Relaxed structures: BiAsN2F2

Shear strain was applied to BiAsN2F2 between [001] and [010]. The strain is the decrease of the right angle between them, in hundredths of a radian. Indices refer to the conventional cell of the ordered crystal (C2/c). Only the atoms relaxed in the strained cells.

BiAsN2F2 (C2/c), +1.5% shear strain between [001] and [010], relaxed in PBE+D3(BJ) (GPAW):
{"group": "P-1", "cell": {"a": 5.238, "b": 5.883, "c": 7.04, "alpha": 111.9, "beta": 107.88, "gamma": 97.17}, "sites": [["As", "2i", 0.0888, 0.3407, 0.1817], ["Bi", "2i", 0.4105, 0.1559, 0.8116], ["F", "2i", 0.1031, 0.6423, 0.3883], ["F", "2i", 0.2808, 0.2461, 0.3863], ["N", "2i", 0.2357, 0.8753, 0.9388], ["N", "2i", 0.2921, 0.4349, 0.0573]]}

BiAsN2F2 (C2/c), +3% shear strain between [001] and [010], relaxed in PBE+D3(BJ) (GPAW):
{"group": "P-1", "cell": {"a": 5.238, "b": 5.883, "c": 7.012, "alpha": 112.09, "beta": 107.18, "gamma": 97.17}, "sites": [["As", "2i", 0.0867, 0.3406, 0.1816], ["Bi", "2i", 0.4153, 0.1561, 0.8115], ["F", "2i", 0.1019, 0.6433, 0.3893], ["F", "2i", 0.2786, 0.2462, 0.3852], ["N", "2i", 0.2362, 0.8741, 0.9369], ["N", "2i", 0.2898, 0.4341, 0.0553]]}

BiAsN2F2 (C2/c), +4.5% shear strain between [001] and [010], relaxed in PBE+D3(BJ) (GPAW):
{"group": "P-1", "cell": {"a": 5.239, "b": 5.883, "c": 6.984, "alpha": 112.28, "beta": 106.48, "gamma": 97.17}, "sites": [["As", "2i", 0.0845, 0.3404, 0.1815], ["Bi", "2i", 0.4199, 0.1563, 0.8115], ["F", "2i", 0.1003, 0.6441, 0.3901], ["F", "2i", 0.2764, 0.2462, 0.3842], ["N", "2i", 0.2368, 0.8731, 0.9352], ["N", "2i", 0.2876, 0.4334, 0.0534]]}
